Relaxed structures: Mg2Si

Shear strain was applied to Mg2Si between [001] and [110]. The strain is the decrease of the right angle between them, in hundredths of a radian. Only the atoms relaxed in the strained cells.

Mg2Si (Fm-3m), +1.5% shear strain between [001] and [110], relaxed in r2SCAN (VASP):
{"group": "C2/m", "cell": {"a": 7.695, "b": 4.474, "c": 4.475, "beta": 124.69}, "sites": [["Mg", "4i", 0.2499, 0.5, 0.2507], ["Si", "2a", 0, 0, 0]]}

Mg2Si (Fm-3m), +1.5% shear strain between [001] and [110], relaxed in PBEsol (Quantum ESPRESSO):
{"group": "C2/m", "cell": {"a": 7.691, "b": 4.472, "c": 4.472, "beta": 124.69}, "sites": [["Mg", "4i", 0.2499, 0.5, 0.2509], ["Si", "2a", 0, 0, 0]]}

Mg2Si (Fm-3m), +1.5% shear strain between [001] and [110], relaxed in LAK (VASP):
{"group": "C2/m", "cell": {"a": 7.679, "b": 4.465, "c": 4.465, "beta": 124.69}, "sites": [["Mg", "4i", 0.2499, 0.5, 0.2508], ["Si", "2a", 0, 0, 0]]}

Mg2Si (Fm-3m), +1.5% shear strain between [001] and [110], relaxed in LDA (SIESTA):
{"group": "C2/m", "cell": {"a": 7.661, "b": 4.455, "c": 4.455, "beta": 124.69}, "sites": [["Mg", "4i", 0.2499, 0.5, 0.251], ["Si", "2a", 0, 0, 0]]}

Mg2Si (Fm-3m), +3% shear strain between [001] and [110], relaxed in r2SCAN (VASP):
{"group": "C2/m", "cell": {"a": 7.641, "b": 4.474, "c": 4.475, "beta": 124.11}, "sites": [["Mg", "4i", 0.2498, 0.5, 0.2514], ["Si", "2a", 0, 0, 0]]}

Mg2Si (Fm-3m), +3% shear strain between [001] and [110], relaxed in PBEsol (Quantum ESPRESSO):
{"group": "C2/m", "cell": {"a": 7.636, "b": 4.472, "c": 4.472, "beta": 124.11}, "sites": [["Mg", "4i", 0.2497, 0.5, 0.2519], ["Si", "2a", 0, 0, 0]]}

Mg2Si (Fm-3m), +3% shear strain between [001] and [110], relaxed in LAK (VASP):
{"group": "C2/m", "cell": {"a": 7.624, "b": 4.465, "c": 4.465, "beta": 124.11}, "sites": [["Mg", "4i", 0.2498, 0.5, 0.2514], ["Si", "2a", 0, 0, 0]]}

Mg2Si (Fm-3m), +3% shear strain between [001] and [110], relaxed in LDA (SIESTA):
{"group": "C2/m", "cell": {"a": 7.606, "b": 4.455, "c": 4.455, "beta": 124.11}, "sites": [["Mg", "4i", 0.2497, 0.5, 0.252], ["Si", "2a", 0, 0, 0]]}

Mg2Si (Fm-3m), +4.5% shear strain between [001] and [110], relaxed in r2SCAN (VASP):
{"group": "C2/m", "cell": {"a": 7.586, "b": 4.474, "c": 4.476, "beta": 123.54}, "sites": [["Mg", "4i", 0.2495, 0.5, 0.2519], ["Si", "2a", 0, 0, 0]]}

Mg2Si (Fm-3m), +4.5% shear strain between [001] and [110], relaxed in PBEsol (Quantum ESPRESSO):
{"group": "C2/m", "cell": {"a": 7.581, "b": 4.472, "c": 4.473, "beta": 123.54}, "sites": [["Mg", "4i", 0.2495, 0.5, 0.2527], ["Si", "2a", 0, 0, 0]]}

Mg2Si (Fm-3m), +4.5% shear strain between [001] and [110], relaxed in LAK (VASP):
{"group": "C2/m", "cell": {"a": 7.57, "b": 4.465, "c": 4.466, "beta": 123.54}, "sites": [["Mg", "4i", 0.2495, 0.5, 0.252], ["Si", "2a", 0, 0, 0]]}

Mg2Si (Fm-3m), +4.5% shear strain between [001] and [110], relaxed in LDA (SIESTA):
{"group": "C2/m", "cell": {"a": 7.552, "b": 4.455, "c": 4.456, "beta": 123.54}, "sites": [["Mg", "4i", 0.2494, 0.5, 0.2529], ["Si", "2a", 0, 0, 0]]}
